Monoclinic Li3Ag5O4 from first principles

This crystal was built from In3Cu5O4 (C2/m; itself made from Cu2O by substitution) by replacing Cu by Ag, then replacing In by Li.

We optimised the atoms and lattice with plane-wave PBEsol, keeping the symmetry. We then ran the hybrid HSE06 on the result. For comparison we relaxed it with r2SCAN.

Computing times, on virtual CPUs of a shared Intel Xeon (Granite Rapids) server
Method | k-points | One run
PBEsol | 6×6×6 | 2.3 min on 1 CPU
r2SCAN | 6×6×6 | 3.9 min on 1 CPU
HSE06 | 3×3×4 | 3.4 min on 2 CPUs
One run is the wall time to compute the 12-atom cell from scratch, at fixed geometry with those k-points, plus any analysis of its bands, orbitals and charges, which differs between methods.

An atom moved by 1.3 Å as the cell relaxed, so its bonds may not be those that it was built with. The cell's proportions changed by 49% as it relaxed. A machine-learned potential finds that this structure, once disturbed, distorts and gains at least 45 meV per atom.

The crystal is monoclinic, C2/m (No. 12), with a = 10.232 Å, b = 6.382 Å, c = 7.268 Å, β = 133.6°. Its sites are O 4i (0.0688, 0, 0.297), 4i (0.3653, 0, 0.118); Ag 4f (1/4, 1/4, 1/2), 2c (0, 0, 1/2), 2d (0, 1/2, 1/2), 2b (0, 1/2, 0); Li 2a (0, 0, 0), 4e (1/4, 1/4, 0).

At 0 K, PBEsol finds it unstable, with imaginary vibration at the zone centre (down to 189i cm⁻¹).

Property | PBEsol | HSE06 | r2SCAN
Band gap (eV) | 0.82 | 1.93 | 1.11
Formation energy (eV/atom) | −0.699 | n/a | −0.782
Volume per atom (Å³) | 14.32 | n/a | 14.74
Bulk modulus (GPa) | 54 | n/a | 53
Harmonic-mean electron mass (m_e) | 0.905 | n/a | n/a
Harmonic-mean hole mass (m_e) | 0.83 | n/a | 0.91
Shear modulus (GPa) | 12 | n/a | 11
Debye temperature from elasticity (K) | 192 | n/a | 187
Highest TO phonon at Γ (cm⁻¹) | 851 | n/a | 864

In PBEsol the gap is nearly direct; the valence edge is mainly O p and Ag d. The machine-learned potential MACE-MPA-0 has no result, as it relaxes the parent to another structure.